Relaxed structures: PbTl2GeTe2

A second layer was laid on a sheet of PbTl2GeTe2, in different stackings. The atoms and the in-plane lattice relaxed, and the threefold axis kept the layers from sliding.

A sheet of PbTl2GeTe2, relaxed in PBE+D3(BJ) (GPAW):
6
Lattice="4.4579 0 0 -2.2289 3.8606 0 0 0 22.3775" pbc="T T F"
Te 0 0 6.543
Tl 2.229 1.287 7.941
Pb 2.229 1.287 10.871
Ge 0 2.574 11.768
Tl 0 2.574 14.446
Te 0 0 15.837

A sheet of PbTl2GeTe2, two layers, parallel, Te over Tl, relaxed in PBE+D3(BJ) (GPAW):
12
Lattice="4.4579 0 0 -2.229 3.8607 0 0 0 34.6536" pbc="T T F"
Te 2.229 1.287 6.537
Tl 0 2.574 7.935
Pb 0 2.574 10.868
Ge 0 0 11.764
Tl 0 0 14.45
Te 2.229 1.287 15.853
Te 0 0 18.801
Tl 2.229 1.287 20.211
Pb 2.229 1.287 23.152
Ge 0 2.574 24.046
Tl 0 2.574 26.728
Te 0 0 28.118

A sheet of PbTl2GeTe2, two layers, turned 180°, Te over Pb, relaxed in PBE+D3(BJ) (GPAW):
12
Lattice="4.4648 0 0 -2.2324 3.8667 0 0 0 34.6536" pbc="T T F"
Te 2.232 1.289 6.625
Tl 0 2.578 8.019
Pb 0 2.578 10.952
Ge 0 0 11.843
Tl 0 0 14.526
Te 2.232 1.289 15.913
Te 0 2.578 18.724
Tl 2.232 1.289 20.139
Pb 2.232 1.289 23.077
Ge 0 0 23.965
Tl 0 0 26.647
Te 0 2.578 28.033

A sheet of PbTl2GeTe2, two layers, turned 180°, Te over Te, relaxed in PBE+D3(BJ) (GPAW):
12
Lattice="4.4608 0 0 -2.2304 3.8631 0 0 0 35.3536" pbc="T T F"
Te 2.23 1.288 6.487
Tl 0 2.575 7.882
Pb 0 2.575 10.814
Ge 0 0 11.706
Tl 0 0 14.389
Te 2.23 1.288 15.781
Te 2.23 1.288 19.572
Tl 0 0 20.973
Pb 0 0 23.909
Ge 0 2.575 24.8
Tl 0 2.575 27.481
Te 2.23 1.288 28.869

A sheet of PbTl2GeTe2, two layers, turned 180°, Te over Tl, relaxed in PBE+D3(BJ) (GPAW):
12
Lattice="4.4634 0 0 -2.2317 3.8654 0 0 0 34.6536" pbc="T T F"
Te 2.232 1.288 6.611
Tl 0 2.577 8.005
Pb 0 2.577 10.94
Ge 0 0 11.831
Tl 0 0 14.516
Te 2.232 1.288 15.924
Te 0 0 18.748
Tl 0 2.577 20.143
Pb 0 2.577 23.08
Ge 2.232 1.288 23.972
Tl 2.232 1.288 26.654
Te 0 0 28.041
